Crystal record: Ta2Zr3VN6 (P-6m2)

Ta2Zr3VN6 was modelled from Ta2Nb3VN6 (P-6m2; itself made from NbN by substitution) by replacing Nb by Zr.

r2SCAN: meta-GGA DFT (our DFT code), gave the structure
PBEsol: plane-wave DFT (our DFT code), relaxed for itself

Computing times, on virtual CPUs of a shared AMD EPYC server
Method | k-points | One run
r2SCAN (our DFT code) | 14×14×2 | 87 s on 1 CPU
PBEsol (our DFT code) | 14×14×2 | 49 s on 1 CPU
LAK (VASP) | 14×14×2 | not given
HSE06 (our DFT code) | 13×13×2 | 44 s on 6 CPUs
HISS (our DFT code) | 13×13×2 | 50 s on 6 CPUs
PBEsol+DMFT (w2dynamics) | 14×14×2 | not given
One run is the wall time to compute the 12-atom cell from scratch, at fixed geometry with those k-points, plus any analysis of its bands, orbitals and charges, which differs between methods. DMFT's k-points and times are for primitive cells, which can have fewer atoms, and one run covers its bands and all the iterations of its loop.

The resistivity is only the part that phonons cause in a perfect, ordered crystal, by the Boltzmann equation with harmonic phonons and no thermal expansion. In tests, half of 74 compounds measured 1.1 to 2 times r2SCAN's value, or 1.2 to 2.1 times PBEsol's, in part from their defects. A quarter measured more, carbides often several times as much, and a few about a third less than was computed. Spin-orbit coupling is left out, and can matter with Ta: in tests with Ta, W, Re, Ir and Pt, leaving it out put the resistivity 4 to 36% low. With a mean free path under about 3 nm a real metal's resistivity begins to saturate. That is left out, and may be why PBEsol puts titanium's and vanadium's about 25% high. Vanadium's is 60% high in r2SCAN, which makes its coupling too strong. The mean over directions is the inverse of the mean conductivity, and is near a polycrystal's value.

The crystal is hexagonal (P-6m2). Its primitive cell in extended XYZ format, in Å:
12
Lattice="3.0424 0 0 -1.5212 2.6348 0 0 0 16.4235" pbc="T T T"
N 0 0 15.143
N 0 0 12.482
N 0 0 3.942
N 0 0 1.28
N 0 0 9.623
N 0 0 6.8
V 1.521 0.878 0
Zr 1.521 0.878 5.416
Zr 1.521 0.878 11.008
Zr 0 1.757 8.212
Ta 0 1.757 13.798
Ta 0 1.757 2.626

At 0 K, r2SCAN finds no imaginary vibration in a supercell of 600 atoms.

Formation energy (eV/atom): r2SCAN gives −1.480, PBEsol gives −1.491
Volume per atom (Å³): r2SCAN gives 10.97, PBEsol gives 10.76
Resistivity from phonons at 300 K (mean over directions), in μΩ cm: r2SCAN gives 86.2, PBEsol gives 64.0
Bulk modulus (GPa): PBEsol gives 299

It has no band gap in r2SCAN, and the states at the Fermi level are mainly Zr d and V d. It has none in HSE06 or HISS either. Dynamical mean-field theory (PBEsol+DMFT in w2dynamics; U = 5.8 eV and J = 0.64 eV on V d; a static U of 6 eV on N p) describes the paramagnet at 600 K. Such results depend on U and J, and some true Mott insulators stay metals. The paramagnet is a Fermi liquid. It has a mass enhancement of 1.2 and no large unscreened d moment.